SrPbRu2O6 (Pmn21)

The starting structure is that of SrRuO3 (Pnma), with half of the Sr replaced by Pb in one ordered arrangement.

Method
We optimised the atoms and lattice with plane-wave PBE in our DFT code, keeping the symmetry. We then ran PBEsol (VASP) on the result. For comparison we relaxed it with the machine-learned potential SevenNet-l3i5 and r2SCAN (our DFT code).

Computing times, on virtual CPUs of a shared Intel Xeon (Granite Rapids) server
Method | k-points | One run
PBE (our DFT code) | 4×5×5 | 2.2 min on 2 CPUs
PBEsol (VASP) | 4×5×5 | not given
r2SCAN (our DFT code) | 4×5×5 | 1.9 min on 6 CPUs
HSE06 (our DFT code) | 2×3×3 | 19 min on 2 CPUs
SevenNet-l3i5 | n/a | 1.2 s on 1 CPU
One run is the wall time to compute the 20-atom cell from scratch, at fixed geometry with those k-points, plus any analysis of its bands, orbitals and charges, which differs between methods.

The density of states is a broadened average over interpolated bands, and can be 20% or more from the value at the Fermi level itself. Bulk SrPbRu2O6 was computed with parallel spins. At its relaxed geometry under PBE, the lower of two antiparallel starts ends about 35 meV per magnetic atom higher, and no other order was tried.

Structure
{"space_group": "Pmn21 (No. 31)", "abc_angstrom": [7.924, 5.608, 5.639], "angles": [90, 90, 90], "sites": [["O", "4b", 0.2826, 0.4709, 0.2791], ["O", "4b", 0.2162, 0.0282, 0.7219], ["O", "2a", 0, 0.7417, 0.4375], ["O", "2a", 0, 0.2438, 0.0621], ["Sr", "2a", 0, 0.2759, 0.5041], ["Ru", "4b", 0.2496, 0.2488, 0], ["Pb", "2a", 0, 0.7711, 0.9945]]}

Properties
Property | PBE | SevenNet-l3i5 | r2SCAN | PBEsol
Formation energy (eV/atom) | −1.360 | −1.353 | −1.594 | n/a
Spin moment per atom (μB) | 0.36 | n/a | 0.40 | 0.33
Volume per atom (Å³) | 12.53 | 12.66 | 12.26 | n/a
Bulk modulus (GPa) | n/a | 165 | n/a | n/a
Density of states within 0.4 eV of E_F (states/eV per atom) | 0.53 | n/a | 0.30 | 0.59

It has no band gap in PBE, and the states at the Fermi level are mainly Ru d and O p.

Stability
At 0 K, SevenNet-l3i5 finds no imaginary vibration in a supercell of 80 atoms.